Relaxed structures: Pt2S3Te

In Pt2S3Te, one S atom in 12 (site 2 of 3) was replaced by N, Cl or As. All runs used one cell of 24 atoms, in which the atoms and the lattice relaxed.

N substituting for S (site 2 of 3) in Pt2S3Te (P3m1), 1 in 12, relaxed in PBE+D3(BJ) (VASP):
{"group": "P3m1", "cell": {"a": 7.335, "c": 9.457}, "sites": [["N", "1a", 0, 0, 0.1183], ["Pt", "1c", "2/3", "1/3", 0.0234], ["Pt", "1c", "2/3", "1/3", 0.4872], ["Pt", "3d", 0.1599, 0.3198, 0.0276], ["Pt", "3d", 0.1667, 0.3333, 0.4884], ["S", "1a", 0, 0, 0.609], ["S", "1b", "1/3", "2/3", 0.3654], ["S", "3d", 0.3316, 0.1658, 0.3627], ["S", "3d", 0.5004, 0.0008, 0.6102], ["S", "3d", 0.5013, 0.0026, 0.1538], ["Te", "1b", "1/3", "2/3", 0.8762], ["Te", "3d", 0.3319, 0.166, 0.8642]]}

Cl substituting for S (site 2 of 3) in Pt2S3Te (P3m1), 1 in 12, relaxed in PBE+D3(BJ) (VASP):
{"group": "P3m1", "cell": {"a": 7.404, "c": 9.621}, "sites": [["Cl", "1a", 0, 0, 0.1577], ["Pt", "1c", "2/3", "1/3", 0.0173], ["Pt", "1c", "2/3", "1/3", 0.4969], ["Pt", "3d", 0.1667, 0.3334, 0.4929], ["Pt", "3d", 0.1725, 0.3451, 0.0131], ["S", "1a", 0, 0, 0.6116], ["S", "1b", "1/3", "2/3", 0.3716], ["S", "3d", 0.0026, 0.5013, 0.6134], ["S", "3d", 0.0027, 0.5013, 0.1424], ["S", "3d", 0.3379, 0.1689, 0.3744], ["Te", "1b", "1/3", "2/3", 0.8538], ["Te", "3d", 0.3332, 0.1666, 0.861]]}

As substituting for S (site 2 of 3) in Pt2S3Te (P3m1), 1 in 12, relaxed in PBE+D3(BJ) (VASP):
{"group": "P3m1", "cell": {"a": 7.408, "c": 9.459}, "sites": [["As", "1a", 0, 0, 0.1571], ["Pt", "1c", "2/3", "1/3", 0.0236], ["Pt", "1c", "2/3", "1/3", 0.4864], ["Pt", "3d", 0.1665, 0.3329, 0.4903], ["Pt", "3d", 0.1706, 0.3412, 0.0212], ["S", "1a", 0, 0, 0.6117], ["S", "1b", "1/3", "2/3", 0.3681], ["S", "3d", 0.0023, 0.5012, 0.1489], ["S", "3d", 0.3273, 0.1637, 0.3661], ["S", "3d", 0.5005, 0.0009, 0.6095], ["Te", "1b", "1/3", "2/3", 0.8409], ["Te", "3d", 0.3312, 0.1656, 0.8681]]}
